Relaxed structures: NbMo3Te8

In NbMo3Te8, every Te atom was replaced by S or Se. Each began in the structure of NbMo3Te8, and the atoms and the lattice relaxed within its symmetry.

NbMo3S8 (Pm), unstable to distortion according to a learned potential, relaxed in PBE+D3(BJ):
{"group": "Pm", "cell": {"a": 5.645, "b": 3.203, "c": 11.904, "beta": 98.19}, "sites": [["Mo", "1a", 0.4957, 0, 0.5075], ["Mo", "1a", 0.9547, 0, 0.0132], ["Mo", "1b", 0.5492, 0.5, 0.0013], ["Nb", "1b", 0.0002, 0.5, 0.5081], ["S", "1a", 0.2108, 0, 0.6434], ["S", "1a", 0.3664, 0, 0.1211], ["S", "1a", 0.6241, 0, 0.8629], ["S", "1a", 0.7854, 0, 0.3743], ["S", "1b", 0.1374, 0.5, 0.8936], ["S", "1b", 0.2951, 0.5, 0.3744], ["S", "1b", 0.7008, 0.5, 0.6391], ["S", "1b", 0.8801, 0.5, 0.1517]]}
